Relaxed structures: CrP

In CrP, one Cr atom in 16 was replaced by V or Mn. All runs used one cell of 32 atoms, in which the atoms and the lattice relaxed.

Mn substituting for Cr in CrP (Pnma), 1 in 16, relaxed in PBEsol:
32
Lattice="-5.28 0 -5.8852 5.2784 0 -5.8838 5.2792 -6.0223 0.0007" pbc="T T T"
Mn 5.322 -5.27 -10.627
Cr 2.684 -2.254 -9.943
P 4.315 -3.776 -9.21
P -0.964 -0.741 -9.211
P 6.241 -5.27 -8.462
P 0.958 -2.252 -8.454
Cr 2.59 -3.77 -7.708
Cr -2.689 -0.746 -7.709
Cr 2.598 -0.746 -7.708
Cr 5.231 -3.771 -7.007
Cr -0.046 -3.741 -7.007
Cr -0.048 -0.745 -7.008
P 3.594 -5.27 -6.258
P 3.59 -2.269 -6.262
P -1.689 -2.248 -6.263
P 8.901 -5.27 -6.244
P 1.667 -3.786 -5.497
P 6.962 -3.76 -5.513
P 1.683 -0.757 -5.513
P -3.612 -0.731 -5.498
Cr 5.326 -5.27 -4.769
Cr 0.044 -2.267 -4.777
Cr 5.323 -2.25 -4.776
Cr 2.71 -5.27 -4.051
Cr 7.947 -5.27 -4.054
Cr 2.685 -2.262 -4.058
P 4.325 -3.756 -3.317
P -0.954 -0.761 -3.318
P 6.234 -5.27 -2.557
P 0.959 -2.265 -2.57
Cr 2.599 -3.771 -1.823
Cr -0.045 -0.776 -1.122
